Relaxed structures: Ga4Se3S

In Ga4Se3S, one Se atom in 12 (site 2 of 3) was replaced by P, Sb or Te. All runs used one cell of 32 atoms, in which the atoms and the lattice relaxed.

P substituting for Se (site 2 of 3) in Ga4Se3S (P3m1), 1 in 12, spin-polarized, relaxed in PBE+D3(BJ) (VASP):
{"group": "P3m1", "cell": {"a": 7.484, "c": 15.459}, "sites": [["Ga", "1a", 0, 0, 0.6776], ["Ga", "1a", 0, 0, 0.8361], ["Ga", "1b", "1/3", "2/3", 0.1673], ["Ga", "1b", "1/3", "2/3", 0.3253], ["Ga", "3d", 0.3153, 0.1576, 0.1645], ["Ga", "3d", 0.3328, 0.1664, 0.3234], ["Ga", "3d", 0.5002, 0.0003, 0.6772], ["Ga", "3d", 0.5002, 0.0005, 0.8357], ["P", "1a", 0, 0, 0.0943], ["S", "1b", "1/3", "2/3", 0.9006], ["S", "3d", 0.333, 0.1665, 0.9013], ["Se", "1a", 0, 0, 0.4016], ["Se", "1b", "1/3", "2/3", 0.6004], ["Se", "3d", 0.333, 0.1665, 0.6004], ["Se", "3d", 0.5004, 0.0009, 0.4012], ["Se", "3d", 0.501, 0.002, 0.0952]]}

Sb substituting for Se (site 2 of 3) in Ga4Se3S (P3m1), 1 in 12, relaxed in PBE+D3(BJ) (VASP):
{"group": "P3m1", "cell": {"a": 7.497, "c": 15.762}, "sites": [["Ga", "1a", 0, 0, 0.6753], ["Ga", "1a", 0, 0, 0.8306], ["Ga", "1b", "1/3", "2/3", 0.1719], ["Ga", "1b", "1/3", "2/3", 0.3273], ["Ga", "3d", 0.0006, 0.5003, 0.6755], ["Ga", "3d", 0.0008, 0.5004, 0.8311], ["Ga", "3d", 0.3243, 0.1622, 0.1729], ["Ga", "3d", 0.3339, 0.1669, 0.328], ["S", "1b", "1/3", "2/3", 0.8962], ["S", "3d", 0.3337, 0.1669, 0.8948], ["Sb", "1a", 0, 0, 0.0749], ["Se", "1a", 0, 0, 0.4037], ["Se", "1b", "1/3", "2/3", 0.5999], ["Se", "3d", 0.0009, 0.5004, 0.4037], ["Se", "3d", 0.3336, 0.1668, 0.6005], ["Se", "3d", 0.5014, 0.0028, 0.1001]]}

Te substituting for Se (site 2 of 3) in Ga4Se3S (P3m1), 1 in 12, relaxed in PBE+D3(BJ) (VASP):
{"group": "P3m1", "cell": {"a": 7.494, "c": 15.878}, "sites": [["Ga", "1a", 0, 0, 0.6759], ["Ga", "1a", 0, 0, 0.83], ["Ga", "1b", "1/3", "2/3", 0.1729], ["Ga", "1b", "1/3", "2/3", 0.3268], ["Ga", "3d", 0.0007, 0.5003, 0.6761], ["Ga", "3d", 0.0009, 0.5005, 0.8303], ["Ga", "3d", 0.3346, 0.1673, 0.3274], ["Ga", "3d", 0.3386, 0.1693, 0.1739], ["S", "1b", "1/3", "2/3", 0.8953], ["S", "3d", 0.3339, 0.167, 0.894], ["Se", "1a", 0, 0, 0.4015], ["Se", "1b", "1/3", "2/3", 0.6008], ["Se", "3d", 0.0007, 0.5003, 0.4026], ["Se", "3d", 0.3336, 0.1668, 0.6014], ["Se", "3d", 0.5004, 0.0007, 0.0985], ["Te", "1a", 0, 0, 0.0844]]}
